Mg2CdZnTe4 (R3m)

This crystal was modelled from Mg2HgZnTe4 (R3m; itself made from ZnTe by substitution) by replacing Hg by Cd.

How was it computed?
We optimised the atoms and lattice with plane-wave PBE in VASP, keeping the symmetry. For comparison we relaxed it with the machine-learned potential MACE-MPA-0.

Computing times, on virtual CPUs of a shared server
Method | k-points | One run
PBE (VASP) | 6×6×6 | 2.9 min on 1 CPU
MACE-MPA-0 | n/a | under 1 s on 1 CPU
One run is the wall time to compute the 8-atom cell from scratch, at fixed geometry with those k-points, plus any analysis of its bands, orbitals and charges, which differs between methods.

Spin-orbit coupling is left out of the properties listed below, though the crystal holds Te.

Where are the atoms?
The crystal is trigonal (R3m). Its primitive cell in extended XYZ format, in Å:
8
Lattice="4.5586 0 0 -2.2793 -3.9478 0 0 2.6319 -14.9567" pbc="T T T"
Mg 2.279 -1.316 -9.377
Mg 2.279 1.316 -13.158
Zn 0 -2.632 -1.846
Te 0 0 -2.651
Te 2.279 -1.316 -6.566
Te 2.279 1.316 -10.343
Te 0 0 -14.117
Cd 0 0 -5.508

Mg has 4 Te at 2.80 to 2.81 Å; Zn has 4 Te at 2.69 to 2.75 Å; Cd has 4 Te at 2.84 to 2.86 Å.

What is known of its stability?
At 0 K, MACE-MPA-0 finds no imaginary vibration in a supercell of 32 atoms.

What does the calculation predict?
Property | Method and value
Band gap (eV) | PBE gives 1.11
Formation energy (eV/atom) | PBE gives −0.655, MACE-MPA-0 gives −0.686
Volume per atom (Å³) | PBE gives 33.65, MACE-MPA-0 gives 33.85
Bulk modulus (GPa) | MACE-MPA-0 gives 37
Harmonic-mean electron mass (m_e) | PBE gives 0.120
Harmonic-mean hole mass (m_e) | PBE gives 0.28

In PBE the gap is direct; the valence edge is mainly Te p; the conduction edge is mainly Zn s and Te s.